Relaxed structures: TiSiC2

In TiSiC2, every Ti atom was replaced by Zr, Nb, Mo or Hf. Each began in the structure of TiSiC2, and the atoms and the lattice relaxed within its symmetry.

NbSiC2 (P63mc), held on the lattice of TiSiC2, relaxed in PBE (Quantum ESPRESSO):
{"group": "P6_3mc", "cell": {"a": 3.238, "c": 10.412}, "sites": [["C", "2a", 0, 0, 0.4826], ["C", "2b", "1/3", "2/3", 0.2616], ["Nb", "2a", 0, 0, 0.1886], ["Si", "2b", "1/3", "2/3", 0.4432]]}
